Relaxed structures: GeHfO3

In GeHfO3, one Hf atom in 9 was replaced by V, Zr or Ta. All runs used one cell of 45 atoms, in which the atoms and the lattice relaxed.

GeHfO3 (R3m), relaxed in PBEsol:
{"group": "R3m", "cell": {"a": 5.765, "c": 7.271}, "sites": [["Ge", "3a", 0, 0, 0.6127], ["Hf", "3a", 0, 0, 0.0098], ["O", "9b", 0.0322, 0.5161, 0.4582]]}

GeHfO3 (R3m), relaxed in B3LYP:
{"group": "R3m", "cell": {"a": 5.811, "c": 7.465}, "sites": [["Ge", "3a", 0, 0, 0.6187], ["Hf", "3a", 0, 0, 0.008], ["O", "9b", 0.0307, 0.5154, 0.4568]]}

V substituting for Hf in GeHfO3 (R3m), 1 in 9, spin-polarized, relaxed in PBEsol:
{"group": "R3", "cell": {"a": 9.917, "c": 21.684}, "sites": [["Ge", "3a", 0, 0, 0.2032], ["Ge", "3a", 0, 0, 0.5366], ["Ge", "3a", 0, 0, 0.8765], ["Ge", "9b", 0.0001, 0.32, 0.98], ["Ge", "9b", 0.0003, 0.6699, 0.0927], ["Hf", "3a", 0, 0, 0.3364], ["Hf", "3a", 0, 0, 0.6696], ["Hf", "9b", 0.0003, 0.6688, 0.893], ["Hf", "9b", 0.0008, 0.3335, 0.4471], ["O", "9b", 0.0002, 0.8486, 0.9355], ["O", "9b", 0.001, 0.5166, 0.8193], ["O", "9b", 0.0014, 0.8502, 0.2641], ["O", "9b", 0.0098, 0.1913, 0.7068], ["O", "9b", 0.1509, 0.8172, 0.8198], ["O", "9b", 0.151, 0.1492, 0.5969], ["O", "9b", 0.1515, 0.4753, 0.0403], ["O", "9b", 0.1521, 0.8182, 0.4865], ["O", "9b", 0.1657, 0.4988, 0.7067], ["V", "3a", 0, 0, 0.0037]]}

V substituting for Hf in GeHfO3 (R3m), 1 in 9, spin-polarized, relaxed in B3LYP:
{"group": "R3", "cell": {"a": 9.999, "c": 22.301}, "sites": [["Ge", "3a", 0, 0, 0.2056], ["Ge", "3a", 0, 0, 0.5392], ["Ge", "3a", 0, 0, 0.8779], ["Ge", "9b", 0.0002, 0.3213, 0.9821], ["Ge", "9b", 0.0008, 0.6713, 0.0948], ["Hf", "3a", 0, 0, 0.3358], ["Hf", "3a", 0, 0, 0.6692], ["Hf", "9b", 0.0004, 0.6686, 0.8923], ["Hf", "9b", 0.0027, 0.3339, 0.4467], ["O", "9b", 0.0002, 0.5147, 0.1529], ["O", "9b", 0.0003, 0.8478, 0.9335], ["O", "9b", 0.001, 0.8493, 0.2639], ["O", "9b", 0.0012, 0.5153, 0.8186], ["O", "9b", 0.009, 0.19, 0.7069], ["O", "9b", 0.1518, 0.1502, 0.5969], ["O", "9b", 0.1519, 0.4767, 0.0403], ["O", "9b", 0.1521, 0.8175, 0.8191], ["O", "9b", 0.1666, 0.0002, 0.0386], ["V", "3a", 0, 0, 0.0037]]}

V substituting for Hf in GeHfO3 (R3m), 1 in 9, spin-polarized, relaxed in HSE06:
{"group": "R3", "cell": {"a": 9.931, "c": 21.888}, "sites": [["Ge", "3a", 0, 0, 0.205], ["Ge", "3a", 0, 0, 0.5384], ["Ge", "3a", 0, 0, 0.8773], ["Ge", "9b", 0.0001, 0.3206, 0.9816], ["Ge", "9b", 0.0005, 0.6696, 0.0943], ["Hf", "3a", 0, 0, 0.3363], ["Hf", "3a", 0, 0, 0.6695], ["Hf", "9b", 0.0003, 0.6688, 0.8928], ["Hf", "9b", 0.0011, 0.3336, 0.447], ["O", "9b", 0.0002, 0.8493, 0.9343], ["O", "9b", 0.0008, 0.5168, 0.8188], ["O", "9b", 0.0013, 0.8504, 0.2639], ["O", "9b", 0.0095, 0.1916, 0.7067], ["O", "9b", 0.1505, 0.8166, 0.8193], ["O", "9b", 0.1508, 0.1491, 0.5968], ["O", "9b", 0.1509, 0.475, 0.0401], ["O", "9b", 0.1517, 0.8182, 0.4862], ["O", "9b", 0.1662, 0.4993, 0.7057], ["V", "3a", 0, 0, 0.0034]]}

Zr substituting for Hf in GeHfO3 (R3m), 1 in 9, relaxed in PBEsol:
{"group": "R3", "cell": {"a": 9.991, "c": 21.825}, "sites": [["Ge", "3a", 0, 0, 0.2043], ["Ge", "3a", 0, 0, 0.5377], ["Ge", "3a", 0, 0, 0.8712], ["Ge", "9b", 0, 0.3345, 0.9821], ["Ge", "9b", 0.0002, 0.667, 0.0932], ["Hf", "3a", 0, 0, 0.3366], ["Hf", "3a", 0, 0, 0.6699], ["Hf", "9b", 0.0001, 0.6665, 0.8921], ["Hf", "9b", 0.0006, 0.3335, 0.4478], ["O", "9b", 0, 0.1841, 0.0416], ["O", "9b", 0, 0.849, 0.9302], ["O", "9b", 0.0001, 0.8495, 0.2638], ["O", "9b", 0.0001, 0.5159, 0.8193], ["O", "9b", 0.0003, 0.5167, 0.1527], ["O", "9b", 0.0007, 0.1829, 0.375], ["O", "9b", 0.1506, 0.1505, 0.5972], ["O", "9b", 0.1508, 0.8171, 0.8193], ["O", "9b", 0.1512, 0.4838, 0.375], ["Zr", "3a", 0, 0, 0.004]]}

Zr substituting for Hf in GeHfO3 (R3m), 1 in 9, relaxed in B3LYP:
{"group": "R3", "cell": {"a": 10.071, "c": 22.41}, "sites": [["Ge", "3a", 0, 0, 0.2063], ["Ge", "3a", 0, 0, 0.5396], ["Ge", "3a", 0, 0, 0.8732], ["Ge", "9b", 0, 0.3342, 0.9841], ["Ge", "9b", 0.0001, 0.667, 0.0952], ["Hf", "3a", 0, 0, 0.3359], ["Hf", "3a", 0, 0, 0.6693], ["Hf", "9b", 0, 0.6666, 0.8915], ["Hf", "9b", 0.0005, 0.3335, 0.4472], ["O", "9b", 0, 0.8482, 0.9298], ["O", "9b", 0, 0.5151, 0.8189], ["O", "9b", 0.0001, 0.8488, 0.2633], ["O", "9b", 0.0002, 0.5158, 0.1522], ["O", "9b", 0.0005, 0.1821, 0.3745], ["O", "9b", 0.1504, 0.4837, 0.7079], ["O", "9b", 0.1514, 0.1513, 0.5967], ["O", "9b", 0.1515, 0.8179, 0.8189], ["O", "9b", 0.1518, 0.4846, 0.3745], ["Zr", "3a", 0, 0, 0.0034]]}

Zr substituting for Hf in GeHfO3 (R3m), 1 in 9, relaxed in HSE06:
{"group": "R3", "cell": {"a": 10.007, "c": 22.006}, "sites": [["Ge", "3a", 0, 0, 0.2058], ["Ge", "3a", 0, 0, 0.5391], ["Ge", "3a", 0, 0, 0.8728], ["Ge", "9b", 0, 0.3341, 0.9835], ["Ge", "9b", 0.0002, 0.667, 0.0947], ["Hf", "3a", 0, 0, 0.3363], ["Hf", "3a", 0, 0, 0.6696], ["Hf", "9b", 0.0001, 0.6668, 0.2252], ["Hf", "9b", 0.0005, 0.3335, 0.4475], ["O", "9b", 0, 0.8494, 0.9299], ["O", "9b", 0.0001, 0.8499, 0.2634], ["O", "9b", 0.0001, 0.5162, 0.8189], ["O", "9b", 0.0002, 0.5169, 0.1523], ["O", "9b", 0.0004, 0.1832, 0.3745], ["O", "9b", 0.1494, 0.4827, 0.7079], ["O", "9b", 0.1502, 0.1501, 0.5967], ["O", "9b", 0.1504, 0.8168, 0.8189], ["O", "9b", 0.1506, 0.4835, 0.3746], ["Zr", "3a", 0, 0, 0.0038]]}

Ta substituting for Hf in GeHfO3 (R3m), 1 in 9, spin-polarized, relaxed in PBEsol:
{"group": "R3", "cell": {"a": 9.989, "c": 21.626}, "sites": [["Ge", "3a", 0, 0, 0.2025], ["Ge", "3a", 0, 0, 0.5363], ["Ge", "3a", 0, 0, 0.8756], ["Ge", "9b", 0.0001, 0.3347, 0.9797], ["Ge", "9b", 0.0008, 0.6669, 0.7593], ["Hf", "3a", 0, 0, 0.3364], ["Hf", "3a", 0, 0, 0.6697], ["Hf", "9b", 0.0002, 0.6663, 0.5594], ["Hf", "9b", 0.0006, 0.3335, 0.4475], ["O", "9b", 0.0002, 0.8466, 0.9354], ["O", "9b", 0.0004, 0.5166, 0.8189], ["O", "9b", 0.001, 0.5166, 0.4863], ["O", "9b", 0.0021, 0.1849, 0.7076], ["O", "9b", 0.1499, 0.1499, 0.5966], ["O", "9b", 0.15, 0.4818, 0.041], ["O", "9b", 0.1503, 0.1501, 0.2637], ["O", "9b", 0.1517, 0.817, 0.4864], ["O", "9b", 0.1529, 0.4859, 0.7066], ["Ta", "3a", 0, 0, 0.0057]]}

Ta substituting for Hf in GeHfO3 (R3m), 1 in 9, spin-polarized, relaxed in B3LYP:
{"group": "R3", "cell": {"a": 10.068, "c": 22.271}, "sites": [["Ge", "3a", 0, 0, 0.2053], ["Ge", "3a", 0, 0, 0.5389], ["Ge", "3a", 0, 0, 0.8772], ["Ge", "9b", 0.0001, 0.6675, 0.0948], ["Ge", "9b", 0.0001, 0.3331, 0.9825], ["Hf", "3a", 0, 0, 0.3359], ["Hf", "3a", 0, 0, 0.6692], ["Hf", "9b", 0.0002, 0.667, 0.2253], ["Hf", "9b", 0.0011, 0.3338, 0.4469], ["O", "9b", 0.0002, 0.5154, 0.4857], ["O", "9b", 0.0002, 0.8453, 0.9335], ["O", "9b", 0.0003, 0.5153, 0.8184], ["O", "9b", 0.0006, 0.8494, 0.2633], ["O", "9b", 0.0015, 0.1834, 0.7074], ["O", "9b", 0.151, 0.4832, 0.0407], ["O", "9b", 0.1512, 0.1504, 0.5964], ["O", "9b", 0.1517, 0.8178, 0.4859], ["O", "9b", 0.1526, 0.4856, 0.7061], ["Ta", "3a", 0, 0, 0.0042]]}

Ta substituting for Hf in GeHfO3 (R3m), 1 in 9, spin-polarized, relaxed in HSE06:
{"group": "R3", "cell": {"a": 10.004, "c": 21.865}, "sites": [["Ge", "3a", 0, 0, 0.2047], ["Ge", "3a", 0, 0, 0.5382], ["Ge", "3a", 0, 0, 0.8767], ["Ge", "9b", 0.0001, 0.333, 0.982], ["Ge", "9b", 0.0006, 0.6667, 0.761], ["Hf", "3a", 0, 0, 0.3363], ["Hf", "3a", 0, 0, 0.6695], ["Hf", "9b", 0, 0.6669, 0.2257], ["Hf", "9b", 0.0006, 0.3337, 0.4472], ["O", "9b", 0.0001, 0.8468, 0.9338], ["O", "9b", 0.0003, 0.5166, 0.8185], ["O", "9b", 0.0003, 0.5167, 0.4858], ["O", "9b", 0.0005, 0.8503, 0.2634], ["O", "9b", 0.0016, 0.1847, 0.7074], ["O", "9b", 0.1499, 0.4819, 0.0407], ["O", "9b", 0.15, 0.1493, 0.5964], ["O", "9b", 0.1507, 0.8167, 0.4859], ["O", "9b", 0.1515, 0.4846, 0.7062], ["Ta", "3a", 0, 0, 0.0047]]}
